Crystal record: Mg3Y2Au4 (P-3m1)

The starting structure is a calculated one from the Alexandria database (agm005631179).

How was it computed?
r2SCAN: meta-GGA DFT (our DFT code), gave the structure
PBEsol: plane-wave DFT (our DFT code), relaxed for itself
PET-OMAD-S: machine-learned potential, relaxed for itself
r2SCAN+D3(BJ): meta-GGA DFT (our DFT code), relaxed for itself

Computing times, on virtual CPUs of a shared AMD EPYC server
Method | k-points | One run
r2SCAN (our DFT code) | 7×7×3 | 41 s on 1 CPU
r2SCAN (VASP) | 7×7×3 | not given
PBEsol (our DFT code) | 7×7×3 | 20 s on 1 CPU
MS0 (VASP) | 7×7×3 | not given
r2SCAN+D3(BJ) (our DFT code) | 7×7×3 | 24 s on 1 CPU
HSE06 (our DFT code) | 7×7×3 | 43 s on 6 CPUs
PET-OMAD-S | n/a | under 1 s on 1 CPU
One run is the wall time to compute the 9-atom cell from scratch, at fixed geometry with those k-points, plus any analysis of its bands, orbitals and charges, which differs between methods.

The density of states is a broadened average over interpolated bands, and can be 20% or more from the value at the Fermi level itself.

Where are the atoms?
The crystal is trigonal (P-3m1). Its primitive cell in POSCAR format:
Mg3Y2Au4
1.0
4.6922 0 0
-2.3461 4.0636 0
0 0 9.9357
Mg Y Au
3 2 4
Direct
0 0 0
0.3333 0.6667 0.5749
0.6667 0.3333 0.4251
0.3333 0.6667 0.2182
0.6667 0.3333 0.7818
0 0 0.3605
0 0 0.6395
0.3333 0.6667 0.9214
0.6667 0.3333 0.0786

What does the calculation predict?
Property | r2SCAN | PBEsol | PET-OMAD-S | r2SCAN+D3(BJ)
Formation energy (eV/atom) | −0.702 | −0.667 | −0.661 | −0.699
Volume per atom (Å³) | 21.05 | 20.41 | 20.34 | 20.57
Bulk modulus (GPa) | n/a | 80 | n/a | n/a
Density of states at E_F (states/eV per atom) | 0.52 | 0.56 | n/a | 0.53
Shear modulus (GPa) | n/a | 15 | n/a | n/a
Debye temperature from elasticity (K) | n/a | 156 | n/a | n/a

It has no band gap in r2SCAN. It has none in HSE06 either.

What is known of its stability?
At 0 K, PBEsol finds no imaginary vibration at the zone centre, though PET-OMAD-S finds almost no stiffness against one strain.